Crystal record: SrCuO6I (P-31m)

This crystal was derived from SrCuO6I (P312) by rearranging the Cu and I atoms into a pattern of space group P-31m.

Method
The geometry is from r2SCAN (VASP, 520 eV cutoff) under symmetry constraints. Values from the machine-learned potential MACE-MPA-0 follow a separate relaxation.

Computing times, on virtual CPUs of a shared Intel Xeon server
Method | k-points | One run
r2SCAN (VASP) | 8×8×3 | not given
r2SCAN (GPAW) | 8×8×3 | 44 min on 8 CPUs
mBEEF (VASP) | 8×8×3 | not given
MACE-MPA-0 | n/a | under 1 s on 1 CPU
PBEsol+DMFT (w2dynamics) | 8×8×4 | not given
One run is the wall time to compute the 18-atom cell from scratch, at fixed geometry with those k-points, plus any analysis of its bands, orbitals and charges, which differs between methods. DMFT's k-points and times are for primitive cells, which can have fewer atoms, and one run covers its bands and all the iterations of its loop.

A machine-learned potential finds that this structure, once disturbed, distorts and gains at least 125 meV per atom. The formation energy's elemental references include the I2 molecule.

Structure
The crystal is trigonal, P-31m (No. 162), with a = 5.334 Å, c = 10.415 Å. Its sites are O 6k (0, 0.4009, 0.0968), 6k (0, 0.3594, 0.6097); Cu 2c (1/3, 2/3, 0); I 2d (1/3, 2/3, 1/2); Sr 2e (0, 0, 0.2133). Sr has 6 O at 2.46 to 2.66 Å; Cu has 6 O at 1.92 Å; I has 6 O at 2.06 Å.

Properties
Property | r2SCAN | MACE-MPA-0
Formation energy (eV/atom) | −0.783 | −0.884
Volume per atom (Å³) | 14.26 | 15.35
Bulk modulus (GPa) | n/a | 57

It has no band gap in r2SCAN. In GPAW, r2SCAN gives a formation energy of −0.652 eV/atom. Dynamical mean-field theory (PBEsol+DMFT in w2dynamics; U = 9.4 eV and J = 0.98 eV on Cu d; a static U of 3 eV on I p and 8 eV on O p) describes the paramagnet at 600 K. Such results depend on U and J, and some true Mott insulators stay metals. The paramagnet is a Fermi liquid. It has a mass enhancement of 1.1 and no large unscreened d moment.

Stability
At 0 K, MACE-MPA-0 finds it unstable, with imaginary vibration at the zone centre (down to 435i cm⁻¹). In r2SCAN another ordering, of space group P-31c, lies 420 meV/atom lower.